Relaxed structures: Y2Sc2InN5

One point defect at a time was put into Y2Sc2InN5: Sc-on-Y antisite (site 1 of 2); Sc-on-Y antisite (site 2 of 2). The perfect cell has 30 atoms. Its lattice was held, and the atoms relaxed.

A neutral Sc-on-Y antisite (site 1 of 2) in Y2Sc2InN5 (R3m), 30-atom cell, relaxed in PBEsol (Quantum ESPRESSO):
30
Lattice="0 -4.9676 -2.868 0 0 5.736 -13.3313 0 -1.912" pbc="T T T"
N -9.292 -3.265 -1.939
In -5.245 -3.296 -1.921
N -1.376 -3.314 -1.911
Y -10.746 -1.656 -0.958
N -6.583 -1.656 -1.021
Sc -2.672 -1.656 -0.957
N -12.16 -3.311 0
Y -7.891 -3.312 0
N -3.883 -3.312 0
Sc -0.124 -3.311 0
N -12.16 -0.001 0
Y -7.891 0 0
N -3.883 0 0
Sc -0.124 -0.001 0
N -1.376 -4.966 0.957
N -9.292 -1.656 1.01
In -5.245 -1.656 0.974
N -1.376 -1.656 0.954
Y -10.746 -3.31 1.913
N -6.583 -3.255 1.945
Sc -2.671 -3.311 1.913
N -6.583 -0.056 1.945
Y -10.746 -0.001 1.913
Sc -2.671 -0.001 1.913
N -12.163 -1.656 2.867
Sc -7.981 -1.656 2.868
N -3.848 -1.656 2.868
Sc -0.122 -1.656 2.869
N -9.292 -0.046 3.797
In -5.245 -0.016 3.815

A neutral Sc-on-Y antisite (site 2 of 2) in Y2Sc2InN5 (R3m), 30-atom cell, relaxed in PBEsol (Quantum ESPRESSO):
30
Lattice="0 -4.9676 -2.868 0 0 5.736 -13.3313 0 -1.912" pbc="T T T"
N -9.373 -3.276 -1.891
In -5.232 -3.312 -1.912
N -1.353 -3.312 -1.912
Sc -2.654 -4.962 -0.953
Sc -10.781 -1.656 -0.956
N -6.558 -1.656 -0.956
Sc -2.655 -1.656 -0.963
N -12.135 -3.255 -0.033
Y -7.951 -3.307 -0.002
N -3.85 -3.312 0
Sc -0.105 -3.29 0.013
N -12.135 -0.057 -0.033
Y -7.951 -0.005 -0.002
N -3.85 0 0
Sc -0.105 -0.022 0.013
N -9.373 -1.656 0.915
In -5.232 -4.967 0.956
In -5.229 -1.656 0.957
N -1.356 -1.656 0.956
Y -10.781 -3.312 1.912
N -6.556 -3.312 1.912
Sc -2.654 -3.318 1.915
Y -10.781 0 1.912
N -6.556 0 1.912
Sc -0.105 -1.656 2.843
N -12.135 -1.656 2.934
Y -7.951 -1.656 2.873
N -3.85 -1.656 2.869
N -9.373 -0.036 3.845
N -1.353 0 3.824
